Relaxed structures from a DFT study of Cl on C's site in C (Fd-3m)

They can include metastable forms, forms that only their symmetry keeps from distorting, and reference structures, such as a clean host or a free molecule. Many lattices were held, and may come from another functional.

A supercell with the defect (63 C and 1 Cl atoms, charge +2, net moment 1 μB), relaxed in r2SCAN:
64
Lattice="0 0 7.1222 0 -7.1222 0 7.1222 0 0" pbc="T T T"
C 4.002 -6.678 0.445
C 2.256 -4.866 0.43
C 5.761 -4.873 0.442
C 0.444 -3.121 0.445
C 4.007 -3.115 0.444
C 2.25 -1.361 0.442
C 5.744 -1.378 0.444
Cl 0.365 -6.757 0.525
C 3.118 -5.787 1.328
C 1.335 -4.004 1.328
C 4.88 -3.994 1.342
C 3.128 -2.242 1.342
C 6.676 -2.241 1.336
C 4.881 -0.447 1.336
C 6.542 -5.673 1.47
C 1.449 -0.58 1.47
C 3.998 -4.895 2.229
C 2.227 -3.124 2.229
C 5.781 -3.116 2.232
C 4.006 -1.342 2.232
C 2.25 -6.674 2.251
C 5.744 -6.676 2.268
C 0.448 -4.873 2.251
C 0.446 -1.378 2.268
C 1.334 -5.789 3.124
C 4.876 -5.783 3.137
C 3.115 -4.007 3.114
C 6.67 -3.994 3.132
C 1.339 -2.247 3.137
C 4.894 -2.228 3.118
C 3.128 -0.452 3.132
C 6.676 -0.447 3.131
C 0.444 -6.678 4.011
C 4.007 -6.676 4.005
C 2.231 -4.891 3.998
C 5.783 -4.895 4.014
C 0.446 -3.115 4.005
C 4.005 -3.117 4.007
C 2.227 -1.339 4.014
C 5.781 -1.342 4.006
C 3.14 -5.785 4.872
C 6.684 -5.787 4.894
C 1.337 -3.983 4.872
C 4.898 -4.007 4.897
C 3.115 -2.224 4.897
C 6.67 -2.242 4.884
C 4.88 -0.452 4.884
C 1.335 -0.438 4.894
C 2.256 -6.662 5.756
C 5.762 -6.674 5.762
C 0.46 -4.866 5.756
C 4.014 -4.891 5.781
C 2.231 -3.108 5.781
C 5.783 -3.124 5.785
C 0.448 -1.361 5.762
C 3.998 -1.339 5.785
C 1.534 -5.588 6.478
C 6.542 -0.58 6.563
C 4.888 -5.788 6.678
C 3.14 -3.983 6.675
C 6.684 -4.004 6.677
C 1.334 -2.235 6.678
C 4.876 -2.247 6.673
C 3.118 -0.438 6.677

A supercell with the defect (215 C and 1 Cl atoms, charge +2, net moment 1 μB), relaxed in r2SCAN:
216
Lattice="0 0 10.6834 0 -10.6834 0 10.6834 0 0" pbc="T T T"
C 4.015 -10.236 0.443
C 7.556 -10.239 0.446
C 5.788 -8.454 0.444
C 2.265 -8.418 0.425
C 9.321 -8.429 0.442
C 0.448 -6.669 0.443
C 4.025 -6.659 0.442
C 7.56 -6.669 0.443
C 2.23 -4.896 0.444
C 5.789 -4.895 0.443
C 9.346 -4.899 0.445
C 0.445 -3.128 0.446
C 4.015 -3.124 0.443
C 7.553 -3.131 0.446
C 2.255 -1.363 0.441
C 9.299 -1.385 0.443
C 5.785 -1.338 0.445
Cl 0.366 -10.318 0.524
C 3.126 -9.346 1.324
C 6.671 -9.345 1.338
C 1.338 -7.557 1.325
C 4.9 -7.562 1.334
C 8.436 -7.547 1.346
C 3.121 -5.783 1.334
C 6.674 -5.783 1.337
C 10.237 -5.783 1.337
C 1.338 -4.013 1.338
C 4.9 -4.009 1.337
C 8.453 -4.012 1.337
C 3.136 -2.247 1.346
C 6.672 -2.23 1.336
C 10.236 -2.248 1.337
C 4.9 -0.446 1.336
C 8.436 -0.447 1.337
C 10.097 -9.228 1.477
C 1.453 -0.587 1.475
C 5.785 -10.238 2.228
C 4.009 -8.455 2.224
C 7.553 -8.453 2.234
C 2.229 -6.674 2.224
C 5.786 -6.675 2.227
C 9.343 -6.666 2.231
C 0.445 -4.899 2.228
C 4.009 -4.898 2.227
C 7.565 -4.897 2.228
C 2.231 -3.13 2.233
C 5.787 -3.119 2.228
C 9.343 -3.125 2.231
C 4.017 -1.341 2.231
C 7.559 -1.341 2.231
C 2.254 -10.235 2.252
C 9.299 -10.236 2.274
C 0.449 -8.429 2.252
C 0.447 -1.385 2.274
C 1.333 -9.35 3.129
C 4.897 -9.347 3.117
C 8.425 -9.341 3.149
C 3.117 -7.566 3.114
C 6.671 -7.562 3.12
C 10.228 -7.547 3.138
C 1.337 -5.786 3.117
C 4.897 -5.786 3.116
C 8.453 -5.782 3.121
C 3.121 -4.012 3.12
C 6.676 -4.007 3.118
C 10.237 -4.012 3.121
C 1.342 -2.258 3.149
C 4.901 -2.23 3.12
C 8.455 -2.228 3.119
C 3.136 -0.455 3.137
C 6.671 -0.446 3.121
C 10.236 -0.447 3.137
C 0.445 -10.239 4.018
C 4.014 -10.237 4.013
C 7.553 -10.239 4.021
C 2.23 -8.454 4.008
C 5.785 -8.455 4.008
C 9.34 -8.453 4.021
C 0.447 -6.669 4.014
C 4.008 -6.676 4.005
C 7.565 -6.675 4.009
C 2.228 -4.899 4.008
C 5.787 -4.897 4.007
C 9.346 -4.897 4.009
C 0.444 -3.131 4.021
C 4.009 -3.119 4.009
C 7.566 -3.118 4.008
C 2.23 -1.343 4.02
C 5.787 -1.338 4.009
C 9.343 -1.341 4.015
C 3.119 -9.347 4.897
C 6.672 -9.346 4.902
C 10.236 -9.345 4.903
C 1.337 -7.564 4.897
C 4.898 -7.565 4.894
C 8.454 -7.562 4.903
C 3.119 -5.786 4.894
C 6.676 -5.785 4.897
C 10.237 -5.783 4.9
C 1.337 -4.011 4.902
C 4.898 -4.007 4.897
C 8.456 -4.007 4.898
C 3.121 -2.23 4.903
C 6.676 -2.227 4.898
C 10.237 -2.23 4.902
C 1.338 -0.447 4.903
C 4.9 -0.446 4.9
C 8.453 -0.446 4.902
C 2.23 -10.237 5.786
C 5.788 -10.237 5.785
C 9.346 -10.238 5.789
C 0.447 -8.454 5.786
C 4.012 -8.454 5.782
C 7.566 -8.455 5.789
C 2.23 -6.672 5.782
C 5.788 -6.675 5.786
C 9.347 -6.675 5.788
C 0.447 -4.895 5.785
C 4.009 -4.895 5.785
C 7.567 -4.897 5.787
C 2.228 -3.118 5.789
C 5.787 -3.117 5.787
C 9.346 -3.119 5.787
C 0.445 -1.338 5.789
C 4.009 -1.337 5.788
C 7.565 -1.338 5.787
C 1.34 -9.343 6.671
C 4.906 -9.345 6.668
C 8.457 -9.347 6.677
C 3.123 -7.56 6.667
C 6.679 -7.565 6.676
C 10.24 -7.562 6.673
C 1.338 -5.777 6.668
C 4.899 -5.784 6.675
C 8.458 -5.786 6.677
C 3.119 -4.004 6.676
C 6.676 -4.007 6.676
C 10.237 -4.009 6.674
C 1.337 -2.226 6.676
C 4.897 -2.226 6.677
C 8.453 -2.23 6.673
C 3.121 -0.443 6.673
C 6.674 -0.446 6.674
C 10.237 -0.446 6.674
C 4.025 -10.235 7.549
C 2.237 -8.447 7.548
C 0.449 -6.659 7.549
C 0.448 -10.236 7.559
C 7.56 -10.237 7.559
C 5.792 -8.454 7.562
C 9.35 -8.455 7.565
C 4.012 -6.672 7.562
C 7.569 -6.676 7.566
C 2.23 -4.892 7.562
C 5.788 -4.895 7.565
C 9.347 -4.898 7.565
C 0.447 -3.124 7.559
C 4.008 -3.115 7.566
C 7.565 -3.119 7.565
C 2.229 -1.334 7.565
C 5.786 -1.337 7.565
C 9.343 -1.341 7.557
C 3.153 -9.34 8.42
C 10.249 -9.346 8.448
C 1.343 -7.529 8.42
C 10.228 -2.247 8.438
C 8.437 -0.455 8.438
C 1.338 -0.434 8.448
C 6.677 -9.347 8.454
C 4.907 -7.56 8.451
C 8.46 -7.566 8.457
C 3.123 -5.777 8.451
C 6.679 -5.786 8.455
C 10.24 -5.783 8.452
C 1.337 -4.007 8.454
C 4.898 -4.004 8.455
C 8.454 -4.012 8.453
C 3.117 -2.223 8.456
C 6.671 -2.23 8.453
C 4.9 -0.443 8.453
C 2.264 -10.218 9.31
C 5.788 -10.237 9.344
C 9.322 -10.235 9.32
C 7.566 -8.454 9.344
C 0.466 -8.418 9.309
C 4.026 -8.447 9.337
C 2.237 -6.658 9.337
C 5.792 -6.672 9.344
C 9.349 -6.674 9.344
C 0.447 -4.896 9.344
C 4.012 -4.892 9.344
C 7.566 -4.899 9.345
C 2.23 -3.119 9.344
C 5.785 -3.118 9.345
C 9.34 -3.13 9.343
C 0.45 -1.363 9.319
C 4.009 -1.334 9.344
C 7.554 -1.343 9.343
C 1.547 -9.134 10.027
C 10.099 -0.587 10.12
C 4.903 -9.343 10.234
C 8.445 -9.35 10.24
C 6.677 -7.564 10.237
C 10.249 -7.557 10.236
C 3.154 -7.529 10.231
C 1.34 -5.78 10.233
C 4.906 -5.777 10.236
C 8.457 -5.786 10.237
C 3.12 -4.007 10.237
C 6.672 -4.011 10.237
C 10.236 -4.013 10.236
C 8.425 -2.258 10.232
C 1.334 -2.24 10.24
C 4.898 -2.226 10.237
C 3.126 -0.434 10.236
C 6.671 -0.447 10.236

A supercell with the defect (63 C and 1 Cl atoms, charge +2, net moment 1 μB), relaxed in HSE06 with r2SCAN's correction to the forces for the k-mesh:
64
Lattice="0 0 7.0868 0 -7.0868 0 7.0868 0 0" pbc="T T T"
C 3.986 -6.642 0.44
C 2.249 -4.84 0.427
C 5.737 -4.846 0.435
C 0.446 -3.103 0.44
C 3.991 -3.098 0.439
C 2.243 -1.352 0.435
C 5.72 -1.369 0.44
Cl 0.367 -6.723 0.519
C 3.105 -5.754 1.32
C 1.331 -3.981 1.32
C 4.859 -3.972 1.333
C 3.114 -2.227 1.333
C 6.645 -2.226 1.328
C 4.86 -0.441 1.328
C 6.515 -5.644 1.458
C 1.442 -0.57 1.459
C 2.243 -6.637 2.236
C 3.983 -4.869 2.215
C 0.452 -4.846 2.236
C 2.22 -3.106 2.215
C 5.756 -3.099 2.217
C 3.99 -1.333 2.217
C 5.72 -6.642 2.253
C 0.447 -1.369 2.253
C 1.33 -5.756 3.107
C 4.854 -5.751 3.119
C 3.103 -3.983 3.097
C 6.64 -3.972 3.114
C 1.335 -2.232 3.119
C 4.872 -2.213 3.101
C 3.114 -0.446 3.114
C 6.645 -0.441 3.113
C 0.447 -6.642 3.987
C 3.992 -6.641 3.982
C 2.224 -4.865 3.976
C 5.759 -4.869 3.99
C 0.448 -3.098 3.982
C 3.989 -3.1 3.984
C 2.22 -1.33 3.99
C 5.756 -1.333 3.983
C 3.126 -5.752 4.847
C 1.333 -3.96 4.847
C 6.653 -5.754 4.868
C 4.876 -3.983 4.87
C 3.103 -2.21 4.871
C 6.64 -2.227 4.859
C 1.331 -0.433 4.868
C 4.859 -0.446 4.859
C 2.249 -6.629 5.724
C 5.737 -6.637 5.73
C 3.997 -4.865 5.749
C 0.459 -4.84 5.724
C 2.224 -3.091 5.749
C 0.451 -1.352 5.73
C 5.759 -3.106 5.753
C 3.983 -1.33 5.753
C 1.524 -5.562 6.45
C 6.515 -0.57 6.531
C 4.866 -5.756 6.643
C 3.126 -3.96 6.64
C 6.653 -3.981 6.642
C 1.33 -2.22 6.643
C 4.854 -2.232 6.638
C 3.105 -0.433 6.642

A supercell with the defect (63 C and 1 Cl atoms, charge +2, net moment 1 μB), relaxed in PBEsol with r2SCAN's correction to the forces for the k-mesh:
64
Lattice="0 0 7.1099 0 -7.1099 0 7.1099 0 0" pbc="T T T"
C 4.001 -6.662 0.439
C 2.247 -4.864 0.435
C 5.754 -4.854 0.435
C 0.449 -3.11 0.439
C 4.001 -3.111 0.44
C 2.258 -1.357 0.435
C 5.742 -1.37 0.432
Cl 0.343 -6.768 0.545
C 3.119 -5.773 1.327
C 1.336 -3.989 1.327
C 4.873 -3.98 1.338
C 3.128 -2.235 1.338
C 6.671 -2.227 1.328
C 4.881 -0.437 1.328
C 6.536 -5.633 1.463
C 1.475 -0.573 1.463
C 2.258 -6.658 2.244
C 0.454 -4.854 2.244
C 3.996 -4.882 2.223
C 2.229 -3.115 2.223
C 5.777 -3.103 2.222
C 4.008 -1.335 2.222
C 5.742 -6.655 2.257
C 0.457 -1.37 2.257
C 1.335 -5.773 3.117
C 4.868 -5.767 3.131
C 3.113 -3.995 3.108
C 6.661 -3.98 3.125
C 1.341 -2.24 3.131
C 4.89 -2.218 3.108
C 3.128 -0.447 3.125
C 6.671 -0.437 3.117
C 0.449 -6.662 3.997
C 4.001 -6.662 3.998
C 2.23 -4.882 3.992
C 5.776 -4.882 4.002
C 0.449 -3.111 3.998
C 4.003 -3.108 3.995
C 2.229 -1.336 4.002
C 5.777 -1.335 3.99
C 3.129 -5.77 4.87
C 6.672 -5.773 4.88
C 1.338 -3.98 4.87
C 4.89 -3.995 4.886
C 3.113 -2.218 4.886
C 6.661 -2.235 4.87
C 1.336 -0.436 4.88
C 4.873 -0.447 4.87
C 5.754 -6.658 5.741
C 0.454 -1.357 5.741
C 2.247 -6.658 5.751
C 0.454 -4.864 5.751
C 4.007 -4.882 5.769
C 2.23 -3.105 5.769
C 5.776 -3.115 5.769
C 3.996 -1.336 5.769
C 1.487 -5.621 6.512
C 6.536 -0.573 6.524
C 4.882 -5.773 6.663
C 3.129 -3.98 6.66
C 6.672 -3.989 6.663
C 1.335 -2.226 6.663
C 4.868 -2.24 6.657
C 3.119 -0.436 6.663
